Relaxed structures: Au

In pure Au, a fraction x of the Au atoms was replaced by Ag. Every composition used one cell of 4 atoms, and the atoms and the lattice relaxed.

AgAu3 (P-3m1), relaxed in LDA:
{"group": "P-3m1", "cell": {"a": 2.84, "c": 9.405}, "sites": [["Ag", "1a", 0, 0, 0], ["Au", "1b", 0, 0, 0.5], ["Au", "2d", "1/3", "2/3", 0.2465]]}

AgAu (P63/mmc), relaxed in LDA:
{"group": "P6_3/mmc", "cell": {"a": 2.841, "c": 9.321}, "sites": [["Ag", "2c", "1/3", "2/3", 0.25], ["Au", "2a", 0, 0, 0]]}

Ag3Au (P-3m1), relaxed in LDA:
{"group": "P-3m1", "cell": {"a": 2.837, "c": 9.269}, "sites": [["Ag", "1b", 0, 0, 0.5], ["Ag", "2d", "1/3", "2/3", 0.2522], ["Au", "1a", 0, 0, 0]]}
